Relaxed structures: Pb2Ge2Se3Te3

Biaxial strain was applied to Pb2Ge2Se3Te3 in the (001) plane. Positive strain is tensile. Indices refer to the conventional cell of the ordered crystal (Cm). The atoms and the rest of the lattice relaxed, so that the only stress is the imposed one.

Pb2Ge2Se3Te3 (Cm), -3% biaxial strain in the (001) plane, relaxed in rVV10:
{"group": "Cm", "cell": {"a": 19.038, "b": 4.081, "c": 7.659, "beta": 101.49}, "sites": [["Ge", "2a", 0.119, 0, 0.6725], ["Ge", "2a", 0.3904, 0, 0.8252], ["Pb", "2a", 0.0957, 0.5, 0.1917], ["Pb", "2a", 0.4061, 0.5, 0.2891], ["Se", "2a", 0.1791, 0.5, 0.882], ["Se", "2a", 0.1925, 0, 0.4292], ["Se", "2a", 0.493, 0.5, 0.9931], ["Te", "2a", 0.0093, 0.5, 0.5365], ["Te", "2a", 0.2972, 0, 0.0697], ["Te", "2a", 0.3176, 0.5, 0.6111]]}

Pb2Ge2Se3Te3 (Cm), -1.5% biaxial strain in the (001) plane, relaxed in rVV10:
{"group": "Cm", "cell": {"a": 19.331, "b": 4.144, "c": 7.521, "beta": 102.82}, "sites": [["Ge", "2a", 0.1111, 0.5, 0.18], ["Ge", "2a", 0.3801, 0.5, 0.3226], ["Pb", "2a", 0.092, 0, 0.7098], ["Pb", "2a", 0.406, 0, 0.8091], ["Se", "2a", 0.0082, 0, 0.0103], ["Se", "2a", 0.3099, 0.5, 0.5707], ["Se", "2a", 0.3189, 0, 0.1112], ["Te", "2a", 0.1841, 0, 0.3963], ["Te", "2a", 0.2002, 0.5, 0.9306], ["Te", "2a", 0.4896, 0, 0.4595]]}

Pb2Ge2Se3Te3 (Cm), +1.5% biaxial strain in the (001) plane, relaxed in rVV10:
{"group": "Cm", "cell": {"a": 19.919, "b": 4.271, "c": 7.262, "beta": 105.21}, "sites": [["Ge", "2a", 0.1138, 0.5, 0.1922], ["Ge", "2a", 0.3781, 0.5, 0.3108], ["Pb", "2a", 0.0886, 0, 0.7089], ["Pb", "2a", 0.4085, 0, 0.8091], ["Se", "2a", 0.0104, 0, 0.0153], ["Se", "2a", 0.3136, 0.5, 0.567], ["Se", "2a", 0.316, 0, 0.097], ["Te", "2a", 0.1865, 0, 0.4126], ["Te", "2a", 0.1961, 0.5, 0.9348], ["Te", "2a", 0.4883, 0, 0.4523]]}

Pb2Ge2Se3Te3 (Cm), +3% biaxial strain in the (001) plane, relaxed in rVV10:
{"group": "Cm", "cell": {"a": 20.212, "b": 4.334, "c": 7.132, "beta": 106.36}, "sites": [["Ge", "2a", 0.1154, 0.5, 0.1986], ["Ge", "2a", 0.3764, 0.5, 0.3044], ["Pb", "2a", 0.087, 0, 0.7076], ["Pb", "2a", 0.4098, 0, 0.8097], ["Se", "2a", 0.0119, 0, 0.018], ["Se", "2a", 0.3147, 0, 0.0899], ["Se", "2a", 0.3154, 0.5, 0.5661], ["Te", "2a", 0.1877, 0, 0.4213], ["Te", "2a", 0.1941, 0.5, 0.9364], ["Te", "2a", 0.4874, 0, 0.448]]}

Pb2Ge2Se3Te3 (Cm), +3% biaxial strain in the (001) plane, other dimensions held, relaxed in rVV10:
{"group": "Cm", "cell": {"a": 20.214, "b": 4.334, "c": 7.402, "beta": 104.38}, "sites": [["Ge", "2a", 0.1164, 0.5, 0.1927], ["Ge", "2a", 0.3765, 0.5, 0.313], ["Pb", "2a", 0.0874, 0, 0.7096], ["Pb", "2a", 0.4094, 0, 0.8096], ["Se", "2a", 0.0093, 0, 0.0071], ["Se", "2a", 0.3139, 0.5, 0.5662], ["Se", "2a", 0.3173, 0, 0.1022], ["Te", "2a", 0.1854, 0, 0.408], ["Te", "2a", 0.1959, 0.5, 0.9349], ["Te", "2a", 0.4885, 0, 0.4567]]}
